Gd4PrCo6Hg11 (Cmmm)

The starting structure is that of Pr5Ni6In11 (Cmmm), with the Pr on one of its sites replaced by Gd, In replaced by Hg, and Ni replaced by Co.

Method
VASP relaxed the atoms and the lattice in PBE+U, with PBE PAW potentials (Co, Pr_3, Gd, Hg), a 520 eV cutoff, Gaussian smearing of 0.1 eV, U = 6 eV on Gd f and 3×3×6 k-points along the computed cell's own vectors. The spins are collinear and spin–orbit coupling is left out, so no moment has an orbital part. An atom's moment is the part within a sphere round it, so the atoms' moments needn't add up to the cell's. In a test, such moments on V to Ni lay typically 0.2 to 0.4 μB from measured ordered moments. In a test, a search of spin orders like the one below ended with antiparallel spins for three in four known antiferromagnets, and with parallel ones for seven in eight ferromagnets.

Computing times, on virtual CPUs of a shared Intel Xeon server
Method | k-points | Work | Runs | Total CPU time
PBE+U (VASP) | 3×3×6 | 1 cell of 22 atoms, relaxed | 5 | 39 h
A total includes any relaxation, mostly from another method's geometry, and further runs for band edges, spin states, other properties or references, whose cells and meshes can differ.

The 4f electrons of Pr are frozen in the core, as in Pr³⁺, so no computed moment includes theirs. By Hund's rules the free ion has 3.2 μB, from spin and orbit together, and a crystal's field can lower that. The PBE+U formation energy is against the pure elements, each relaxed by the same method, and has no fitted corrections. In a test on known compounds, such values lay typically 0.05 eV per atom from measured enthalpies, and over 0.18 in one case of ten. It doesn't show whether the crystal is stable against other compounds.

Results
Net spin moment of the 22-atom cell, without the 4f electrons of Pr: PBE+U gives 24.33 μB
Formation energy: PBE+U gives −0.103 eV/atom
Volume: PBE+U gives 21.21 Å³ per atom

In PBE+U the state given has antiparallel spins that don't cancel, and no gap or one of under 0.1 eV. Its spins started with sizes of 2.5 μB on Co and 7 μB on Gd. The crystal was first relaxed from a start with the spin of Gd opposed to those of the 3d metals, and two other patterns of signs were then tried at that geometry. The first state is the one given. The nearest other had antiparallel spins that cancel, and lay 13 meV per atom of Co or Gd above it. An order that wasn't tried may lie lower. The relaxation kept the symmetry of the atoms and their starting spins. Any distortions of under 0.02 Å were then averaged out.

Structure
The crystal is orthorhombic (Cmmm). Its 22-atom cell in POSCAR format:
Gd4PrCo6Hg11
1.0
7.2525 -7.3912 0
7.2525 7.3912 0
0 0 4.3518
Co Pr Gd Hg
6 1 4 11
Direct
0.9068 0.0932 0.5
0.562 0.2822 0
0.438 0.7178 0
0.0932 0.9068 0.5
0.7178 0.438 0
0.2822 0.562 0
0.5 0.5 0.5
0.0449 0.695 0
0.305 0.9551 0
0.695 0.0449 0
0.9551 0.305 0
0.3105 0.3105 0
0.6895 0.6895 0
0.7288 0.2712 0.5
0.8538 0.5368 0.5
0.1616 0.1616 0.5
0.8384 0.8384 0.5
0.1462 0.4632 0.5
0.2712 0.7288 0.5
0.5368 0.8538 0.5
0 0 0
0.4632 0.1462 0.5

Spin moments in μB, without the 4f electrons of Pr, in the same order of atoms:
PBE+U: −0.83 −1.16 −1.16 −0.83 −1.16 −1.16 0.12 7.01 7.01 7.01 7.01 0.01 0.01 0.03 0.02 0.00 0.00 0.02 0.03 0.02 0.02 0.02